Relaxed structures: Fe2GeSi

Biaxial strain was applied to Fe2GeSi in the (0001) plane. Positive strain is tensile. The atoms and the rest of the lattice relaxed, so that the only stress is the imposed one.

Fe2GeSi (P-6m2), +1% biaxial strain in the (0001) plane, spin-polarized, relaxed in PBEsol:
{"group": "P-6m2", "cell": {"a": 4.917, "c": 7.626}, "sites": [["Fe", "6n", 0.1677, 0.3355, 0.2466], ["Ge", "1b", 0, 0, 0.5], ["Ge", "2i", "2/3", "1/3", 0.2464], ["Si", "1a", 0, 0, 0], ["Si", "1c", "1/3", "2/3", 0], ["Si", "1d", "1/3", "2/3", 0.5]]}

Fe2GeSi (P-6m2), +2% biaxial strain in the (0001) plane, spin-polarized, relaxed in PBEsol:
{"group": "P-6m2", "cell": {"a": 4.966, "c": 7.577}, "sites": [["Fe", "6n", 0.1678, 0.3357, 0.2466], ["Ge", "1b", 0, 0, 0.5], ["Ge", "2i", "2/3", "1/3", 0.2464], ["Si", "1a", 0, 0, 0], ["Si", "1c", "1/3", "2/3", 0], ["Si", "1d", "1/3", "2/3", 0.5]]}

Fe2GeSi (P-6m2), +3% biaxial strain in the (0001) plane, spin-polarized, relaxed in PBEsol:
{"group": "P-6m2", "cell": {"a": 5.014, "c": 7.527}, "sites": [["Fe", "6n", 0.1679, 0.3359, 0.2466], ["Ge", "1b", 0, 0, 0.5], ["Ge", "2i", "2/3", "1/3", 0.2465], ["Si", "1a", 0, 0, 0], ["Si", "1c", "1/3", "2/3", 0], ["Si", "1d", "1/3", "2/3", 0.5]]}

Fe2GeSi (P-6m2), +3% biaxial strain in the (0001) plane, other dimensions held, spin-polarized, relaxed in PBEsol:
{"group": "P-6m2", "cell": {"a": 5.014, "c": 7.674}, "sites": [["Fe", "6n", 0.1679, 0.3358, 0.2465], ["Ge", "1b", 0, 0, 0.5], ["Ge", "2i", "2/3", "1/3", 0.2465], ["Si", "1a", 0, 0, 0], ["Si", "1c", "1/3", "2/3", 0], ["Si", "1d", "1/3", "2/3", 0.5]]}
